Relaxed structures: RbGaGeBrCl5

In RbGaGeBrCl5, every Rb atom was replaced by Na, K or Cs. Each began in the structure of RbGaGeBrCl5, and the atoms and the lattice relaxed within its symmetry.

RbGaGeBrCl5 (P1), relaxed in LDA (GPAW):
9
Lattice="6.6804 0.1481 0.1002 -3.2115 5.4861 -0.1939 0.1134 -0.186 6.7343" pbc="T T T"
Rb -0.07 0.12 0.24
Br -1.733 3.113 1.655
Cl 0.815 5.344 1.839
Cl 1.522 2.175 1.962
Ga 0.154 3.598 3.343
Ge 3.46 1.829 3.488
Cl -1.046 5.228 4.463
Cl -0.698 1.873 4.601
Cl 2.033 3.851 4.677

NaGaGeBrCl5 (P1), relaxed in LDA (GPAW):
9
Lattice="6.4714 0.0378 -0.0109 -3.2016 5.5376 -0.0658 0.01 -0.1179 5.8544" pbc="T T T"
Na 6.403 0.151 0.157
Br -1.933 3.399 1.36
Cl 1.225 2.116 1.491
Cl 0.816 5.397 1.483
Ga 0.05 3.644 2.915
Ge 3.251 1.793 3.016
Cl -0.789 1.857 4.158
Cl -1.057 5.226 4.216
Cl 1.952 3.784 4.251

KGaGeBrCl5 (P1), relaxed in LDA (GPAW) (doubtful: it relaxed to a cell whose proportions differ from the given one's by over 8%):
9
Lattice="6.6618 0.0914 0.0382 -3.2505 5.556 -0.1027 0.06 -0.1293 6.1201" pbc="T T T"
K 6.584 0.213 0.438
Br -1.802 3.151 1.409
Cl 1.501 2.321 1.622
Cl 0.645 5.46 1.575
Ga 0.103 3.664 3.08
Ge 3.393 1.848 3.174
Cl -0.66 1.818 4.215
Cl -1.134 5.215 4.249
Cl 2.006 3.937 4.358

CsGaGeBrCl5 (P1), relaxed in LDA (GPAW):
9
Lattice="6.6584 0.1775 0.135 -3.1754 5.439 -0.2565 0.1397 -0.2266 7.3867" pbc="T T T"
Cs -0.083 0.141 0.142
Br -1.712 3.128 1.947
Cl 0.936 5.253 2.136
Cl 1.501 2.054 2.304
Ga 0.18 3.549 3.634
Ge 3.478 1.809 3.806
Cl -0.977 5.219 4.752
Cl -0.716 1.885 4.95
Cl 2.051 3.784 4.998

CsGaGeBrCl5 (P1), held on the lattice of RbGaGeBrCl5, relaxed in PBEsol (our DFT code):
9
Lattice="6.7424 0.1231 0.11 -3.2646 5.607 -0.2033 0.119 -0.1852 7.1519" pbc="T T T"
Cs -0.057 0.104 0.254
Br -1.746 3.139 1.859
Cl 0.739 5.449 2.031
Cl 1.545 2.27 2.157
Ga 0.145 3.676 3.585
Ge 3.479 1.844 3.671
Cl -1.069 5.303 4.675
Cl -0.696 1.94 4.82
Cl 2.041 3.938 4.87

CsGaGeBrCl5 (P1), held on the lattice of RbGaGeBrCl5, relaxed in LDA (GPAW):
9
Lattice="6.6843 0.1409 0.0943 -3.2196 5.4998 -0.1816 0.1082 -0.176 6.6917" pbc="T T T"
Cs -0.001 0.007 0.46
Br -1.648 2.907 1.646
Cl 0.567 5.396 1.756
Cl 1.644 2.377 1.905
Ga 0.14 3.621 3.356
Ge 3.444 1.81 3.466
Cl -1.186 5.204 4.361
Cl -0.6 1.871 4.609
Cl 2.028 4.026 4.583
